Relaxed structures: SnSi3

One point defect at a time was put into SnSi3: Si vacancy (site 2 of 6); Sn vacancy (site 1 of 2); Sn vacancy (site 2 of 2). The perfect cell has 32 atoms. Its lattice was held, and the atoms relaxed.

SnSi3 (P1), relaxed in r2SCAN+rVV10:
32
Lattice="6.6789 -6.0436 0.0108 5.4758 2.0147 6.9153 -7.8826 -2.015 6.894" pbc="T T T"
Si 4.739 -4.029 0.71
Sn 5.447 -6.044 2.126
Si 1.322 -4.029 2.46
Si 1.322 0 2.46
Sn 1.854 -6.044 3.937
Sn 8.533 -4.03 3.948
Sn 1.854 -2.015 3.937
Si 4.38 -6.043 4.484
Si 4.38 -2.014 4.484
Si 4.882 -4.029 5.677
Si -1.797 -2.015 5.667
Si 4.883 0 5.677
Si 0.518 -6.044 6.166
Si 7.197 -4.029 6.176
Si 0.518 -2.014 6.166
Si 1.197 -4.029 7.285
Si -5.482 -2.015 7.275
Si 7.876 -2.014 7.296
Si 1.197 0 7.285
Si 3.536 -4.029 7.615
Si -3.143 -2.014 7.604
Si 3.536 0 7.615
Sn 4.244 -6.044 9.03
Sn -2.435 -4.03 9.019
Sn 4.244 -2.015 9.03
Si 0.118 -4.029 9.365
Si 0.118 0 9.365
Sn 0.65 -2.015 10.842
Si 3.177 -6.044 11.389
Si 3.177 -2.014 11.389
Si 3.679 -4.029 12.582
Si -0.686 -2.015 13.07

A neutral Si vacancy (site 2 of 6) in SnSi3 (P1), 32-atom cell, relaxed in r2SCAN:
31
Lattice="6.6884 -6.0591 0.0153 5.4857 2.017 6.9276 -7.8927 -2.0241 6.905" pbc="T T T"
Si 4.597 -4.037 0.749
Sn 5.441 -6.065 2.121
Si 1.313 -0.231 2.493
Sn 8.545 -4.144 3.943
Sn 1.799 -5.641 3.983
Sn 1.818 -2.434 3.978
Si 4.349 -6.054 4.48
Si 4.368 -2.055 4.495
Si 4.886 0.009 5.642
Si 4.909 -4.074 5.675
Si -1.81 -2.027 5.662
Si 0.475 -6.05 6.243
Si 7.217 -4.054 6.182
Si 0.503 -2.017 6.223
Si -5.507 -2.053 7.302
Si 7.677 -2.023 7.343
Si 1.229 0.007 7.324
Si 1.184 -4.024 7.362
Si 3.568 -4.012 7.626
Si -3.15 -2.032 7.615
Si 3.594 -0.032 7.624
Sn 4.631 -2.028 8.94
Sn 4.272 -6.042 9.029
Sn -2.459 -4.059 9.039
Si 0.106 -4.046 9.429
Si 0.142 0.228 9.41
Sn 0.729 -1.924 10.815
Si 3.31 -2.019 11.318
Si 3.179 -6.052 11.393
Si 3.627 -4.024 12.628
Si -0.674 -2.033 13.046

A neutral Si vacancy (site 2 of 6) in SnSi3 (P1), 32-atom cell, relaxed in PBEsol:
31
Lattice="6.6729 -6.0413 0.0109 5.4737 2.0168 6.9095 -7.8744 -2.0133 6.8831" pbc="T T T"
Si 4.559 -4.024 0.745
Sn 5.428 -6.043 2.106
Si 1.311 -0.219 2.488
Sn 1.767 -5.604 3.938
Sn 8.526 -4.124 3.939
Sn 1.802 -2.43 3.941
Si 4.321 -6.032 4.454
Si 4.352 -2.043 4.481
Si -1.811 -2.017 5.633
Si 4.878 0.012 5.627
Si 4.896 -4.062 5.651
Si 0.469 -6.021 6.215
Si 7.202 -4.034 6.177
Si 0.501 -2 6.193
Si 1.186 -4 7.328
Si -5.499 -2.038 7.272
Si 1.236 0.005 7.305
Si 7.617 -2.014 7.387
Si 3.568 -3.98 7.602
Si -3.148 -2.024 7.583
Si 3.601 -0.044 7.614
Sn 4.705 -2.025 8.923
Sn 4.264 -6.02 8.992
Sn -2.455 -4.046 9.008
Si 0.107 -4.025 9.394
Si 0.145 0.229 9.386
Sn 0.737 -1.915 10.791
Si 3.321 -2.006 11.268
Si 3.179 -6.021 11.357
Si 3.609 -3.997 12.594
Si -0.67 -2.028 13.02

A neutral Sn vacancy (site 1 of 2) in SnSi3 (P1), 32-atom cell, relaxed in r2SCAN:
31
Lattice="6.6884 -6.0591 0.0153 5.4857 2.017 6.9276 -7.8927 -2.0241 6.905" pbc="T T T"
Si 4.698 -4.012 0.72
Sn 5.521 -5.997 2.133
Si 8.078 -5.453 2.484
Si 1.326 -3.913 2.481
Sn 1.875 -6.06 3.887
Sn 1.863 -1.713 3.904
Si 4.407 -6.054 4.48
Si 4.395 -1.998 4.491
Si 4.964 -4.038 5.659
Si -1.797 -2.023 5.671
Si 4.846 0.024 5.697
Si 0.535 -6.088 6.095
Si 7.314 -4.039 6.166
Si 0.535 -2.018 6.176
Si 1.208 -4.103 7.279
Si -5.477 -1.99 7.287
Si 7.853 -2.008 7.304
Si 1.183 0.006 7.325
Si 3.577 -4.066 7.615
Si -3.114 -2.035 7.633
Si 3.55 0.004 7.679
Sn 4.154 -6.075 9.126
Sn -2.357 -4.084 9.054
Sn 4.254 -2.035 9.064
Si 0.198 -4.661 9.389
Si 0.073 -0.127 9.418
Sn 0.629 -2.335 10.826
Si 3.159 -2.055 11.42
Si 2.948 -6.066 11.471
Si 3.649 -4.074 12.61
Si -0.713 -2.01 13.09

A neutral Sn vacancy (site 1 of 2) in SnSi3 (P1), 32-atom cell, relaxed in PBEsol:
31
Lattice="6.6729 -6.0413 0.0109 5.4737 2.0168 6.9095 -7.8744 -2.0133 6.8831" pbc="T T T"
Si 4.69 -3.988 0.719
Sn 5.532 -5.979 2.12
Si 8.088 -5.408 2.517
Si 1.321 -3.905 2.461
Sn 1.869 -6.041 3.881
Sn 1.857 -1.711 3.888
Si 4.405 -6.029 4.459
Si 4.391 -1.987 4.474
Si 4.979 -4.019 5.63
Si -1.787 -2.009 5.654
Si 4.81 0.049 5.662
Si 0.521 -6.074 6.086
Si 7.353 -4.018 6.059
Si 0.54 -2.015 6.167
Si 1.202 -4.094 7.275
Si -5.468 -1.986 7.287
Si 7.831 -1.998 7.262
Si 1.175 0.025 7.289
Si 3.574 -4.056 7.576
Si -3.103 -2.027 7.613
Si 3.536 0.012 7.654
Sn -2.304 -4.063 9.037
Sn 4.238 -2.03 9.035
Sn 4.124 -6.049 9.113
Si 0.251 -4.691 9.417
Si 0.061 -0.115 9.385
Sn 0.621 -2.318 10.793
Si 2.819 -6.027 11.414
Si 3.151 -2.035 11.392
Si 3.625 -4.065 12.563
Si -0.728 -1.98 13.048

A neutral Sn vacancy (site 2 of 2) in SnSi3 (P1), 32-atom cell, relaxed in r2SCAN:
31
Lattice="6.6884 -6.0591 0.0153 5.4857 2.017 6.9276 -7.8927 -2.0241 6.905" pbc="T T T"
Si 4.756 -3.94 0.724
Sn 5.482 -6.061 2.083
Si 1.354 0.013 2.448
Si 1.303 -4.069 2.483
Sn 8.69 -4.039 3.915
Sn 1.856 -2.017 3.942
Sn 1.846 -6.09 3.963
Si 4.426 -6.079 4.426
Si 4.399 -2.016 4.504
Si 4.924 -4.096 5.663
Si -1.785 -1.989 5.669
Si 4.869 0.01 5.719
Si 0.478 -6.029 6.179
Si 7.27 -4.07 6.177
Si 0.541 -2.026 6.194
Si 1.246 -4.081 7.308
Si -5.456 -1.962 7.272
Si 7.895 -2.029 7.332
Si 1.059 -0.02 7.42
Si 3.592 -4.566 7.619
Si -3.114 -1.501 7.605
Si 3.473 -0.106 7.689
Sn -2.437 -3.77 9.007
Sn 4.227 -2.304 9.018
Si 0.13 -4.032 9.38
Si -0.234 0.006 9.505
Sn 0.607 -1.996 10.867
Si 3.405 -6.071 11.301
Si 3.155 -2.013 11.407
Si 3.661 -4.044 12.581
Si -0.679 -2.029 13.135

A neutral Sn vacancy (site 2 of 2) in SnSi3 (P1), 32-atom cell, relaxed in PBEsol:
31
Lattice="6.6729 -6.0413 0.0109 5.4737 2.0168 6.9095 -7.8744 -2.0133 6.8831" pbc="T T T"
Si 4.751 -3.934 0.696
Sn 5.472 -6.046 2.069
Si 1.361 0.022 2.44
Si 1.306 -4.057 2.477
Sn 1.821 -6.104 3.938
Sn 8.713 -4.02 3.907
Sn 1.862 -2.004 3.938
Si 4.408 -6.072 4.412
Si 4.402 -2.008 4.5
Si 4.913 -4.089 5.659
Si -1.778 -1.988 5.673
Si 4.858 0.04 5.692
Si 0.483 -5.998 6.166
Si 7.264 -4.065 6.153
Si 0.554 -2.02 6.193
Si -5.422 -1.947 7.25
Si 1.284 -4.067 7.297
Si 7.877 -2.023 7.303
Si 1.007 -0.014 7.437
Si 3.63 -4.613 7.643
Si -3.078 -1.443 7.623
Si 3.433 -0.095 7.658
Sn -2.423 -3.759 8.971
Sn 4.219 -2.286 8.979
Si 0.145 -4.008 9.353
Si -0.446 0.027 9.472
Sn 0.573 -1.94 10.815
Si 3.49 -6.043 11.164
Si 3.129 -1.985 11.363
Si 3.656 -4.03 12.512
Si -0.676 -2.008 13.104

A neutral Sn vacancy (site 2 of 2) in SnSi3 (P1), 32-atom cell, relaxed in r2SCAN+rVV10:
31
Lattice="6.6789 -6.0436 0.0108 5.4758 2.0147 6.9153 -7.8826 -2.015 6.894" pbc="T T T"
Si 4.751 -3.927 0.717
Sn 5.474 -6.044 2.074
Si 1.353 0.016 2.441
Si 1.304 -4.058 2.476
Sn 8.685 -4.027 3.907
Sn 1.855 -2.009 3.936
Sn 1.839 -6.079 3.953
Si 4.418 -6.065 4.409
Si 4.393 -2.009 4.498
Si 4.915 -4.086 5.651
Si -1.783 -1.983 5.664
Si 4.86 0.019 5.707
Si 0.475 -6.009 6.166
Si 7.26 -4.057 6.16
Si 0.544 -2.02 6.185
Si 1.25 -4.07 7.296
Si -5.443 -1.952 7.259
Si 7.883 -2.02 7.315
Si 1.044 -0.017 7.413
Si 3.592 -4.57 7.613
Si -3.105 -1.481 7.603
Si 3.458 -0.104 7.674
Sn -2.435 -3.756 8.993
Sn 4.219 -2.295 9.002
Si 0.13 -4.017 9.363
Si -0.28 0.014 9.491
Sn 0.597 -1.98 10.844
Si 3.42 -6.048 11.252
Si 3.142 -1.998 11.383
Si 3.651 -4.027 12.55
Si -0.681 -2.015 13.112
